Relaxed structures: HgZn4S3Se2

Biaxial strain was applied to HgZn4S3Se2 in the (100) plane. Positive strain is tensile. Indices refer to the conventional cell of the ordered crystal (Imm2). On the tetragonal axes of the simpler crystal in which S and Se aren't told apart, (100) is of the type {100}. The atoms and the rest of the lattice relaxed, so that the only stress is the imposed one.

HgZn4S3Se2 (Imm2), relaxed in PBEsol (VASP):
{"group": "Imm2", "cell": {"a": 3.93, "b": 3.931, "c": 28.022}, "sites": [["Hg", "2a", 0, 0, 0.4022], ["S", "2b", 0, 0.5, 0.05], ["S", "2b", 0, 0.5, 0.4593], ["S", "2b", 0, 0.5, 0.8451], ["Se", "2b", 0, 0.5, 0.2489], ["Se", "2b", 0, 0.5, 0.6468], ["Zn", "2a", 0, 0, 0.0043], ["Zn", "2a", 0, 0, 0.1978], ["Zn", "2a", 0, 0, 0.5956], ["Zn", "2a", 0, 0, 0.8001]]}

HgZn4S3Se2 (Imm2), -2.4% biaxial strain in the (100) plane, relaxed in HSE06 (VASP):
{"group": "Imm2", "cell": {"a": 3.878, "b": 4.053, "c": 27.63}, "sites": [["Hg", "2a", 0, 0, 0.599], ["S", "2b", 0, 0.5, 0.0403], ["S", "2b", 0, 0.5, 0.4493], ["S", "2b", 0, 0.5, 0.6536], ["Se", "2b", 0, 0.5, 0.2501], ["Se", "2b", 0, 0.5, 0.8523], ["Zn", "2a", 0, 0, 0.2006], ["Zn", "2a", 0, 0, 0.4051], ["Zn", "2a", 0, 0, 0.8029], ["Zn", "2a", 0, 0, 0.9967]]}

HgZn4S3Se2 (Imm2), -2.4% biaxial strain in the (100) plane, relaxed in PBEsol (VASP):
{"group": "Imm2", "cell": {"a": 3.836, "b": 4.015, "c": 27.35}, "sites": [["Hg", "2b", 0, 0.5, 0.599], ["S", "2a", 0, 0, 0.0395], ["S", "2a", 0, 0, 0.4491], ["S", "2a", 0, 0, 0.654], ["Se", "2a", 0, 0, 0.2502], ["Se", "2a", 0, 0, 0.8524], ["Zn", "2b", 0, 0.5, 0.2008], ["Zn", "2b", 0, 0.5, 0.4054], ["Zn", "2b", 0, 0.5, 0.8031], ["Zn", "2b", 0, 0.5, 0.9965]]}

HgZn4S3Se2 (Imm2), -2.4% biaxial strain in the (100) plane, relaxed in r2SCAN (VASP):
{"group": "Imm2", "cell": {"a": 3.856, "b": 4.032, "c": 27.544}, "sites": [["Hg", "2b", 0, 0.5, 0.5991], ["S", "2a", 0, 0, 0.0394], ["S", "2a", 0, 0, 0.449], ["S", "2a", 0, 0, 0.6544], ["Se", "2a", 0, 0, 0.2503], ["Se", "2a", 0, 0, 0.8523], ["Zn", "2b", 0, 0.5, 0.2011], ["Zn", "2b", 0, 0.5, 0.4051], ["Zn", "2b", 0, 0.5, 0.803], ["Zn", "2b", 0, 0.5, 0.9963]]}

HgZn4S3Se2 (Imm2), -1.2% biaxial strain in the (100) plane, relaxed in HSE06 (VASP):
{"group": "Imm2", "cell": {"a": 3.925, "b": 4.011, "c": 27.969}, "sites": [["Hg", "2b", 0, 0.5, 0.5984], ["S", "2a", 0, 0, 0.0409], ["S", "2a", 0, 0, 0.4497], ["S", "2a", 0, 0, 0.654], ["Se", "2a", 0, 0, 0.2505], ["Se", "2a", 0, 0, 0.8527], ["Zn", "2b", 0, 0.5, 0.2002], ["Zn", "2b", 0, 0.5, 0.4046], ["Zn", "2b", 0, 0.5, 0.8024], ["Zn", "2b", 0, 0.5, 0.9964]]}

HgZn4S3Se2 (Imm2), -1.2% biaxial strain in the (100) plane, relaxed in PBEsol (VASP):
{"group": "Imm2", "cell": {"a": 3.883, "b": 3.971, "c": 27.686}, "sites": [["Hg", "2a", 0, 0, 0.5983], ["S", "2b", 0, 0.5, 0.0402], ["S", "2b", 0, 0.5, 0.4496], ["S", "2b", 0, 0.5, 0.6545], ["Se", "2b", 0, 0.5, 0.2507], ["Se", "2b", 0, 0.5, 0.8528], ["Zn", "2a", 0, 0, 0.2003], ["Zn", "2a", 0, 0, 0.4049], ["Zn", "2a", 0, 0, 0.8026], ["Zn", "2a", 0, 0, 0.9961]]}

HgZn4S3Se2 (Imm2), -1.2% biaxial strain in the (100) plane, relaxed in r2SCAN (VASP):
{"group": "Imm2", "cell": {"a": 3.903, "b": 3.99, "c": 27.883}, "sites": [["Hg", "2b", 0, 0.5, 0.5984], ["S", "2a", 0, 0, 0.04], ["S", "2a", 0, 0, 0.4495], ["S", "2a", 0, 0, 0.6548], ["Se", "2a", 0, 0, 0.2507], ["Se", "2a", 0, 0, 0.8528], ["Zn", "2b", 0, 0.5, 0.2005], ["Zn", "2b", 0, 0.5, 0.4047], ["Zn", "2b", 0, 0.5, 0.8026], ["Zn", "2b", 0, 0.5, 0.996]]}

HgZn4S3Se2 (Imm2), +1.2% biaxial strain in the (100) plane, relaxed in HSE06 (VASP):
{"group": "Imm2", "cell": {"a": 3.937, "b": 4.021, "c": 28.649}, "sites": [["Hg", "2b", 0, 0.5, 0.4026], ["S", "2a", 0, 0, 0.0495], ["S", "2a", 0, 0, 0.4581], ["S", "2a", 0, 0, 0.8453], ["Se", "2a", 0, 0, 0.2487], ["Se", "2a", 0, 0, 0.6466], ["Zn", "2b", 0, 0.5, 0.0042], ["Zn", "2b", 0, 0.5, 0.1983], ["Zn", "2b", 0, 0.5, 0.5962], ["Zn", "2b", 0, 0.5, 0.8004]]}

HgZn4S3Se2 (Imm2), +1.2% biaxial strain in the (100) plane, relaxed in PBEsol (VASP):
{"group": "Imm2", "cell": {"a": 3.892, "b": 3.978, "c": 28.358}, "sites": [["Hg", "2b", 0, 0.5, 0.4028], ["S", "2a", 0, 0, 0.0496], ["S", "2a", 0, 0, 0.4588], ["S", "2a", 0, 0, 0.8447], ["Se", "2a", 0, 0, 0.2485], ["Se", "2a", 0, 0, 0.6464], ["Zn", "2b", 0, 0.5, 0.0045], ["Zn", "2b", 0, 0.5, 0.1982], ["Zn", "2b", 0, 0.5, 0.596], ["Zn", "2b", 0, 0.5, 0.8004]]}

HgZn4S3Se2 (Imm2), +1.2% biaxial strain in the (100) plane, relaxed in r2SCAN (VASP):
{"group": "Imm2", "cell": {"a": 3.915, "b": 3.998, "c": 28.56}, "sites": [["Hg", "2a", 0, 0, 0.4027], ["S", "2b", 0, 0.5, 0.0499], ["S", "2b", 0, 0.5, 0.4591], ["S", "2b", 0, 0.5, 0.8443], ["Se", "2b", 0, 0.5, 0.2483], ["Se", "2b", 0, 0.5, 0.6466], ["Zn", "2a", 0, 0, 0.0048], ["Zn", "2a", 0, 0, 0.1982], ["Zn", "2a", 0, 0, 0.5963], ["Zn", "2a", 0, 0, 0.7999]]}

HgZn4S3Se2 (Imm2), +2.4% biaxial strain in the (100) plane, relaxed in HSE06 (VASP):
{"group": "Imm2", "cell": {"a": 3.904, "b": 4.068, "c": 28.988}, "sites": [["Hg", "2b", 0, 0.5, 0.403], ["S", "2a", 0, 0, 0.0493], ["S", "2a", 0, 0, 0.4577], ["S", "2a", 0, 0, 0.8451], ["Se", "2a", 0, 0, 0.2484], ["Se", "2a", 0, 0, 0.6464], ["Zn", "2b", 0, 0.5, 0.0044], ["Zn", "2b", 0, 0.5, 0.1986], ["Zn", "2b", 0, 0.5, 0.5966], ["Zn", "2b", 0, 0.5, 0.8007]]}

HgZn4S3Se2 (Imm2), +2.4% biaxial strain in the (100) plane, relaxed in PBEsol (VASP):
{"group": "Imm2", "cell": {"a": 3.858, "b": 4.025, "c": 28.695}, "sites": [["Hg", "2b", 0, 0.5, 0.4032], ["S", "2a", 0, 0, 0.0493], ["S", "2a", 0, 0, 0.4583], ["S", "2a", 0, 0, 0.8445], ["Se", "2a", 0, 0, 0.2481], ["Se", "2a", 0, 0, 0.6461], ["Zn", "2b", 0, 0.5, 0.0048], ["Zn", "2b", 0, 0.5, 0.1985], ["Zn", "2b", 0, 0.5, 0.5964], ["Zn", "2b", 0, 0.5, 0.8007]]}

HgZn4S3Se2 (Imm2), +2.4% biaxial strain in the (100) plane, relaxed in r2SCAN (VASP):
{"group": "Imm2", "cell": {"a": 3.88, "b": 4.045, "c": 28.899}, "sites": [["Hg", "2a", 0, 0, 0.4032], ["S", "2b", 0, 0.5, 0.0496], ["S", "2b", 0, 0.5, 0.4588], ["S", "2b", 0, 0.5, 0.8441], ["Se", "2b", 0, 0.5, 0.2479], ["Se", "2b", 0, 0.5, 0.6462], ["Zn", "2a", 0, 0, 0.0051], ["Zn", "2a", 0, 0, 0.1983], ["Zn", "2a", 0, 0, 0.5966], ["Zn", "2a", 0, 0, 0.8002]]}

HgZn4S3Se2 (Imm2), +2.4% biaxial strain in the (100) plane, other dimensions held, relaxed in HSE06 (VASP):
{"group": "Imm2", "cell": {"a": 3.973, "b": 4.068, "c": 28.988}, "sites": [["Hg", "2a", 0, 0, 0.4026], ["S", "2b", 0, 0.5, 0.0495], ["S", "2b", 0, 0.5, 0.4579], ["S", "2b", 0, 0.5, 0.8455], ["Se", "2b", 0, 0.5, 0.2487], ["Se", "2b", 0, 0.5, 0.6466], ["Zn", "2a", 0, 0, 0.0041], ["Zn", "2a", 0, 0, 0.1983], ["Zn", "2a", 0, 0, 0.5963], ["Zn", "2a", 0, 0, 0.8004]]}

HgZn4S3Se2 (Imm2), +2.4% biaxial strain in the (100) plane, other dimensions held, relaxed in PBEsol (VASP):
{"group": "Imm2", "cell": {"a": 3.93, "b": 4.025, "c": 28.695}, "sites": [["Hg", "2a", 0, 0, 0.4027], ["S", "2b", 0, 0.5, 0.0496], ["S", "2b", 0, 0.5, 0.4587], ["S", "2b", 0, 0.5, 0.8448], ["Se", "2b", 0, 0.5, 0.2485], ["Se", "2b", 0, 0.5, 0.6465], ["Zn", "2a", 0, 0, 0.0045], ["Zn", "2a", 0, 0, 0.1982], ["Zn", "2a", 0, 0, 0.5961], ["Zn", "2a", 0, 0, 0.8004]]}

HgZn4S3Se2 (Imm2), +2.4% biaxial strain in the (100) plane, other dimensions held, relaxed in r2SCAN (VASP):
{"group": "Imm2", "cell": {"a": 3.95, "b": 4.045, "c": 28.899}, "sites": [["Hg", "2a", 0, 0, 0.4027], ["S", "2b", 0, 0.5, 0.0499], ["S", "2b", 0, 0.5, 0.459], ["S", "2b", 0, 0.5, 0.8445], ["Se", "2b", 0, 0.5, 0.2483], ["Se", "2b", 0, 0.5, 0.6465], ["Zn", "2a", 0, 0, 0.0047], ["Zn", "2a", 0, 0, 0.1981], ["Zn", "2a", 0, 0, 0.5963], ["Zn", "2a", 0, 0, 0.8]]}
